Relaxed structures: BaSrSn2F12

In BaSrSn2F12, every F atom was replaced by H, Cl or Br. Each began in the structure of BaSrSn2F12, and the atoms and the lattice relaxed within its symmetry.

BaSrSn2F12 (R-3m), relaxed in PBEsol (GPAW):
{"group": "R-3m", "cell": {"a": 7.387, "c": 14.568}, "sites": [["Ba", "3b", 0, 0, 0.5], ["F", "18h", 0.0892, 0.5446, 0.3411], ["F", "18h", 0.0953, 0.5476, 0.8229], ["Sn", "6c", 0, 0, 0.2431], ["Sr", "3a", 0, 0, 0]]}
